Crystal record: AuAg2Sn2 (Aea2)

The starting structure is that of AuSn4 (Aea2), with half of the Sn replaced by Ag in one ordered arrangement.

Method
Structure relaxed by PBEsol in the program VASP.

Computing times, on virtual CPUs of a shared server
Method | k-points | One run
PBEsol (VASP) | 5×6×6 | 2.7 min on 2 CPUs
r2SCAN (VASP) | 5×6×6 | 4.2 min on 2 CPUs
One run is the wall time to compute the 10-atom cell from scratch, at fixed geometry with those k-points, plus any analysis of its bands, orbitals and charges, which differs between methods.

A machine-learned potential finds that this structure, once disturbed, distorts and gains at least 59 meV per atom. The density of states is a broadened average over interpolated bands, and can be 20% or more from the value at the Fermi level itself.

Structure
The crystal is orthorhombic (Aea2). Its primitive cell in fractional coordinates:
a, b, c = 7.289, 5.643, 5.643 Å; α, β, γ = 66.66°, 90°, 90°
Ag 0.3332 0.9896 0.7409
Ag 0.6668 0.7409 0.9896
Ag 0.1668 0.4896 0.2409
Ag 0.8332 0.2409 0.4896
Sn 0.1694 0.487 0.7541
Sn 0.8306 0.7541 0.487
Sn 0.3306 0.987 0.2541
Sn 0.6694 0.2541 0.987
Au 0 0.9882 0.9882
Au 0.5 0.4882 0.4882

Stability
In PBEsol it is unstable against its elements.

Properties
Property | PBEsol
Formation energy (eV/atom) | 0.037
Volume per atom (Å³) | 21.31
Density of states at E_F (states/eV per atom) | 0.30

It has no band gap in PBEsol. The machine-learned potential PET-OMAD-S has no result, as it relaxes the crystal to another structure.